Computed properties of HfSnSi2O8 (P3)

This crystal was modelled from GeSi3O8 (P3; itself made from SiO2 by substitution) by replacing 33.3% of the Si by Sn in an ordered pattern, then replacing Ge by Hf.

The geometry is from PBE (VASP, 520 eV cutoff) under symmetry constraints. Single-point runs followed with the hybrid HSE06@PBE (GPAW). Values from the machine-learned potential SevenNet-0 follow a separate relaxation.

Computing times, on virtual CPUs of a shared server
Method | k-points | One run
PBE (VASP) | 6×6×3 | not given
r2SCAN (VASP) | 6×6×3 | not given
HSE06@PBE (GPAW) | 3×3×2 | 3.6 min on 4 CPUs
SevenNet-0 | n/a | under 1 s on 1 CPU
One run is the wall time to compute the 12-atom cell from scratch, at fixed geometry with those k-points, plus any analysis of its bands, orbitals and charges, which differs between methods.

A machine-learned potential finds that this structure, once disturbed, distorts and gains at least 6 meV per atom.

data_HfSnSi2O8
_symmetry_space_group_name_H-M 'P3'
_symmetry_Int_Tables_number 143
_cell_length_a 5.362
_cell_length_b 5.362
_cell_length_c 9.784
_cell_angle_alpha 90
_cell_angle_beta 90
_cell_angle_gamma 120
loop_
_atom_site_label
_atom_site_fract_x
_atom_site_fract_y
_atom_site_fract_z
O1 0.0016 0.3417 0.9988
O2 0 0.5 0.5012
O3 0.6667 0.3333 0.7197
O4 0.3333 0.6667 0.2815
Sn1 0.6667 0.3333 0.9162
Si1 0.6667 0.3333 0.554
Si2 0.3333 0.6667 0.4474
Hf1 0.3333 0.6667 0.0812

At 0 K, SevenNet-0 finds it unstable, with imaginary vibration at the zone centre (down to 35i cm⁻¹).

Band gap (eV): PBE gives 3.34, HSE06@PBE gives 5.16
Formation energy (eV/atom): PBE gives −2.512, SevenNet-0 gives −2.549
Volume per atom (Å³): PBE gives 20.30, SevenNet-0 gives 20.30
Harmonic-mean electron mass (m_e): PBE gives 1.024
Harmonic-mean hole mass (m_e): PBE gives 1.59

In PBE the gap is direct; the valence edge is mainly O p.